Orthorhombic Pd2Cu7Al3 from first principles

Pd2Cu7Al3 was derived from Ni2Cu7Sn3 (Imm2; itself made from Cu3Sn by substitution) by replacing Ni by Pd, then replacing Sn by Al.

How was it computed?
The geometry is from PBEsol (our DFT code, 420 eV cutoff) under symmetry constraints. Single-point runs followed with the hybrid HSE06 (our DFT code). Values from the machine-learned potential PET-OMat-S follow a separate relaxation.

Computing times, on virtual CPUs of a shared AMD EPYC server
Method | k-points | One run
PBEsol (our DFT code) | 8×8×8 | 2.7 min on 1 CPU
r2SCAN (VASP) | 8×8×8 | not given
HSE06 (our DFT code) | 8×8×8 | 2.5 min on 16 CPUs
PET-OMat-S | n/a | under 1 s on 1 CPU
One run is the wall time to compute the 12-atom cell from scratch, at fixed geometry with those k-points, plus any analysis of its bands, orbitals and charges, which differs between methods.

HSE06 tends to make a metal's bands too wide and its moments too large, so a GGA is often nearer to measurement. The density of states is a broadened average over interpolated bands, and can be 20% or more from the value at the Fermi level itself.

Where are the atoms?
The crystal is orthorhombic (Imm2). Its primitive cell in POSCAR format:
Pd2Cu7Al3
1.0
-3.7047 0 0
0 0 -7.2128
1.8523 -5.6251 -3.6064
Pd Cu Al
2 7 3
Direct
0.1676 0.5814 0.3351
0.8324 0.9165 0.6649
0 0.4933 0
0.5 0.746 0
0.5 0.2527 0
0.6608 0.8442 0.3217
0.1607 0.09 0.3215
0.3392 0.1659 0.6783
0.8393 0.4115 0.6785
0 0.9967 0
0.6689 0.3319 0.3378
0.3311 0.6698 0.6622

What is known of its stability?
At 0 K, PET-OMat-S finds no imaginary vibration in a supercell of 48 atoms.

What does the calculation predict?
Formation energy (eV/atom): PBEsol gives −0.339, PET-OMat-S gives −0.329
Volume per atom (Å³): PBEsol gives 12.53, PET-OMat-S gives 12.98
Bulk modulus (GPa): PET-OMat-S gives 142
Density of states within 0.4 eV of E_F (states/eV per atom): PBEsol gives 0.33, HSE06 gives 0.25

It has no band gap in PBEsol. It has none in HSE06 either.